Relaxed structures: In4P3N

In In4P3N, every P atom was replaced by As or Sb. Each began in the structure of In4P3N, and the atoms and the lattice relaxed within its symmetry.

In4P3N (P-43m), relaxed in PBE (GPAW):
{"group": "P-43m", "cell": {"a": 5.721}, "sites": [["In", "4e", 0.271, 0.271, 0.729], ["N", "1b", 0.5, 0.5, 0.5], ["P", "3d", 0, 0, 0.5]]}

In4As3N (P-43m), held on the lattice of In4P3N, relaxed in PBE (GPAW):
{"group": "P-43m", "cell": {"a": 5.721}, "sites": [["As", "3d", 0, 0, 0.5], ["In", "4e", 0.2765, 0.2765, 0.7235], ["N", "1b", 0.5, 0.5, 0.5]]}
